Relaxed structures: MgHgI4

Biaxial strain was applied to MgHgI4 in the (001) plane. Positive strain is tensile. The atoms and the rest of the lattice relaxed, so that the only stress is the imposed one.

MgHgI4 (P-4m2), relaxed in RPBE+D3 (GPAW):
{"group": "P-4m2", "cell": {"a": 4.377, "c": 13.216}, "sites": [["Hg", "1d", 0, 0, 0.5], ["I", "2g", 0, 0.5, 0.3588], ["I", "2g", 0, 0.5, 0.8722], ["Mg", "1b", 0.5, 0.5, 0]]}

MgHgI4 (P-4m2), relaxed in optB88-vdW (SIESTA):
{"group": "P-4m2", "cell": {"a": 4.393, "c": 12.596}, "sites": [["Hg", "1d", 0, 0, 0.5], ["I", "2g", 0, 0.5, 0.3548], ["I", "2g", 0, 0.5, 0.8639], ["Mg", "1b", 0.5, 0.5, 0]]}

MgHgI4 (P-4m2), -1.5% biaxial strain in the (001) plane, relaxed in PBE+D3(BJ) (VASP):
{"group": "P-4m2", "cell": {"a": 4.289, "c": 12.85}, "sites": [["Hg", "1d", 0, 0, 0.5], ["I", "2g", 0, 0.5, 0.3566], ["I", "2g", 0, 0.5, 0.8675], ["Mg", "1b", 0.5, 0.5, 0]]}

MgHgI4 (P-4m2), -1.5% biaxial strain in the (001) plane, relaxed in optB88-vdW (SIESTA):
{"group": "P-4m2", "cell": {"a": 4.327, "c": 12.847}, "sites": [["Hg", "1d", 0, 0, 0.5], ["I", "2g", 0, 0.5, 0.3551], ["I", "2g", 0, 0.5, 0.8643], ["Mg", "1b", 0.5, 0.5, 0]]}

MgHgI4 (P-4m2), -0.75% biaxial strain in the (001) plane, relaxed in PBE+D3(BJ) (VASP):
{"group": "P-4m2", "cell": {"a": 4.322, "c": 12.732}, "sites": [["Hg", "1d", 0, 0, 0.5], ["I", "2g", 0, 0.5, 0.3565], ["I", "2g", 0, 0.5, 0.8675], ["Mg", "1b", 0.5, 0.5, 0]]}

MgHgI4 (P-4m2), -0.75% biaxial strain in the (001) plane, relaxed in optB88-vdW (SIESTA):
{"group": "P-4m2", "cell": {"a": 4.36, "c": 12.728}, "sites": [["Hg", "1d", 0, 0, 0.5], ["I", "2g", 0, 0.5, 0.355], ["I", "2g", 0, 0.5, 0.8642], ["Mg", "1b", 0.5, 0.5, 0]]}

MgHgI4 (P-4m2), +0.75% biaxial strain in the (001) plane, relaxed in PBE+D3(BJ) (VASP):
{"group": "P-4m2", "cell": {"a": 4.387, "c": 12.483}, "sites": [["Hg", "1d", 0, 0, 0.5], ["I", "2g", 0, 0.5, 0.3561], ["I", "2g", 0, 0.5, 0.8674], ["Mg", "1b", 0.5, 0.5, 0]]}

MgHgI4 (P-4m2), +0.75% biaxial strain in the (001) plane, relaxed in optB88-vdW (SIESTA):
{"group": "P-4m2", "cell": {"a": 4.426, "c": 12.462}, "sites": [["Hg", "1d", 0, 0, 0.5], ["I", "2g", 0, 0.5, 0.3546], ["I", "2g", 0, 0.5, 0.8637], ["Mg", "1b", 0.5, 0.5, 0]]}

MgHgI4 (P-4m2), +1.5% biaxial strain in the (001) plane, relaxed in PBE+D3(BJ) (VASP):
{"group": "P-4m2", "cell": {"a": 4.42, "c": 12.354}, "sites": [["Hg", "1d", 0, 0, 0.5], ["I", "2g", 0, 0.5, 0.3559], ["I", "2g", 0, 0.5, 0.8673], ["Mg", "1b", 0.5, 0.5, 0]]}

MgHgI4 (P-4m2), +1.5% biaxial strain in the (001) plane, relaxed in RPBE+D3 (GPAW):
{"group": "P-4m2", "cell": {"a": 4.443, "c": 12.978}, "sites": [["Hg", "1d", 0, 0, 0.5], ["I", "2g", 0, 0.5, 0.3586], ["I", "2g", 0, 0.5, 0.8722], ["Mg", "1b", 0.5, 0.5, 0]]}

MgHgI4 (P-4m2), +1.5% biaxial strain in the (001) plane, relaxed in optB88-vdW (SIESTA):
{"group": "P-4m2", "cell": {"a": 4.459, "c": 12.32}, "sites": [["Hg", "1d", 0, 0, 0.5], ["I", "2g", 0, 0.5, 0.3543], ["I", "2g", 0, 0.5, 0.8634], ["Mg", "1b", 0.5, 0.5, 0]]}

MgHgI4 (P-4m2), +1.5% biaxial strain in the (001) plane, other dimensions held, relaxed in PBE+D3(BJ) (VASP):
{"group": "P-4m2", "cell": {"a": 4.42, "c": 12.61}, "sites": [["Hg", "1d", 0, 0, 0.5], ["I", "2g", 0, 0.5, 0.3583], ["I", "2g", 0, 0.5, 0.8693], ["Mg", "1b", 0.5, 0.5, 0]]}

MgHgI4 (P-4m2), +1.5% biaxial strain in the (001) plane, other dimensions held, relaxed in optB88-vdW (SIESTA):
{"group": "P-4m2", "cell": {"a": 4.459, "c": 12.596}, "sites": [["Hg", "1d", 0, 0, 0.5], ["I", "2g", 0, 0.5, 0.3567], ["I", "2g", 0, 0.5, 0.8655], ["Mg", "1b", 0.5, 0.5, 0]]}
